CsLi2CuS2 (P-6m2)

This crystal was built from KLi2CuS2 (P-6m2; itself made from LiCuS by substitution) by replacing K by Cs.

Method
We optimised the atoms and lattice with plane-wave PBEsol in VASP, keeping the symmetry. For comparison we relaxed it with the machine-learned potential PET-OMat-S.

Computing times, on virtual CPUs of a shared server
Method | k-points | One run
PBEsol (VASP) | 10×10×7 | 2.2 min on 1 CPU
r2SCAN (VASP) | 10×10×7 | 7.6 min on 2 CPUs
PET-OMat-S | n/a | under 1 s on 1 CPU
One run is the wall time to compute the 6-atom cell from scratch, at fixed geometry with those k-points, plus any analysis of its bands, orbitals and charges, which differs between methods.

A machine-learned potential finds that this structure, once disturbed, distorts and gains at least 760 meV per atom. The density of states is a broadened average over interpolated bands, and can be 20% or more from the value at the Fermi level itself. The formation energy's elemental references include the S8 molecule.

Structure
data_CsLi2CuS2
_symmetry_space_group_name_H-M 'P-6m2'
_symmetry_Int_Tables_number 187
_cell_length_a 4.891
_cell_length_b 4.891
_cell_length_c 6.38
_cell_angle_alpha 90
_cell_angle_beta 90
_cell_angle_gamma 120
loop_
_atom_site_label
_atom_site_fract_x
_atom_site_fract_y
_atom_site_fract_z
Li1 0 0 0.228
S1 0.6667 0.3333 0
S2 0.3333 0.6667 0.5
Cs1 0.6667 0.3333 0.5
Cu1 0.3333 0.6667 0

Properties
Property | PBEsol | PET-OMat-S
Formation energy (eV/atom) | −0.158 | −0.145
Volume per atom (Å³) | 22.03 | 23.10
Density of states at E_F (states/eV per atom) | 0.18 | n/a

It has no band gap in PBEsol.

Stability
At 0 K, PET-OMat-S finds it unstable, with imaginary vibration at the zone centre (down to 200i cm⁻¹).